Relaxed structures: ScNbSe4

Sheets with different numbers of (100) layers were taken from layered ScNbSe4, stacked as in the bulk. Indices refer to the conventional cell of the ordered crystal (P2/m). On the hexagonal axes of the simpler crystal in which Sc and Nb aren't told apart, (100) is of the type {0001}. Each sheet stands free in vacuum, and its atoms and in-plane lattice relaxed.

A sheet of ScNbSe4 (P2/m), 1 layer, relaxed in PBE+D3(BJ) (GPAW):
6
Lattice="6.3321 0 0 0 3.5535 0 0 0 16.1934" pbc="T T F"
Se 2.133 0 6.493
Se 5.182 1.777 6.491
Sc 0 0 8.097
Nb 3.166 1.777 8.097
Se 4.199 0 9.7
Se 1.15 1.777 9.703

A sheet of ScNbSe4 (P2/m), 2 layers, relaxed in PBE+D3(BJ) (GPAW):
12
Lattice="6.3175 0 0 0 3.558 0 0 0 22.0941" pbc="T T F"
Se 2.131 0 6.456
Se 5.167 1.779 6.455
Sc 6.312 0 8.049
Nb 3.15 1.779 8.073
Se 4.185 0 9.662
Se 1.137 1.779 9.655
Se 2.183 0 12.432
Se 5.231 1.779 12.439
Sc 0.057 0 14.045
Nb 3.219 1.779 14.021
Se 4.237 0 15.639
Se 1.202 1.779 15.639
